Computed properties of NaAu3ZrTe4 (Ima2)

This crystal was derived from NaAu3ZrTe4 (P-43m) by rearranging the Na and Au atoms into a pattern of space group Ima2.

We optimised the atoms and lattice with plane-wave PBEsol in our DFT code, keeping the symmetry. We then ran the hybrid HSE06 (our DFT code) on the result. For comparison we relaxed it with the machine-learned potential SevenNet-l3i5.

Computing times, on virtual CPUs of a shared AMD EPYC server
Method | k-points | One run
PBEsol (our DFT code) | 3×3×3 | 2.3 min on 1 CPU
HSE06 (our DFT code) | 2×2×2 | 85 s on 2 CPUs
Hartree-Fock (our DFT code) | 2×2×2 | 3.1 min on 2 CPUs
SevenNet-l3i5 | n/a | under 1 s on 1 CPU
One run is the wall time to compute the 18-atom cell from scratch, at fixed geometry with those k-points, plus any analysis of its bands, orbitals and charges, which differs between methods.

An atom moved by 2.6 Å as the cell relaxed, so its bonds may not be those that it was built with. The cell's proportions changed by 23% as it relaxed. Spin-orbit coupling is left out of the properties listed below, though the crystal holds Te.

Method | Band gap (eV) | Formation energy (eV/atom) | Volume per atom (Å³)
PBEsol | 0.05 | −0.363 | 29.86
HSE06 | 0.58 | n/a | n/a
SevenNet-l3i5 | n/a | −0.455 | 32.29

The PBEsol gap is so narrow that the bands may be crossed or inverted. Hartree-Fock typically makes a semiconductor's gap 5.9 eV too wide. Hartree-Fock in our DFT code disagrees on the band gap, giving 5.40 eV. r2SCAN in the program VASP has no result, as its relaxation didn't settle in 14 steps.

At 0 K, PBEsol finds a vibration that is very soft or unstable. In PBEsol another ordering, of space group P-43m, lies 68 meV/atom lower.

{"space_group": "Ima2 (No. 46)", "abc_angstrom": [8.592, 10.424, 12], "angles": [90, 90, 90], "sites": [["Au", "4b", 0.25, 0.0236, 0.3353], ["Zr", "4b", 0.75, 0.2168, 0.4968], ["Te", "4b", 0.75, 0.0393, 0.0862], ["Te", "4b", 0.25, 0.5324, 0.1638], ["Te", "8c", 0.0263, 0.211, 0.3702], ["Na", "4a", 0, 0, 0.9056], ["Au", "4a", 0, 0, 0.5222], ["Au", "4b", 0.75, 0.2226, 0.2498]]}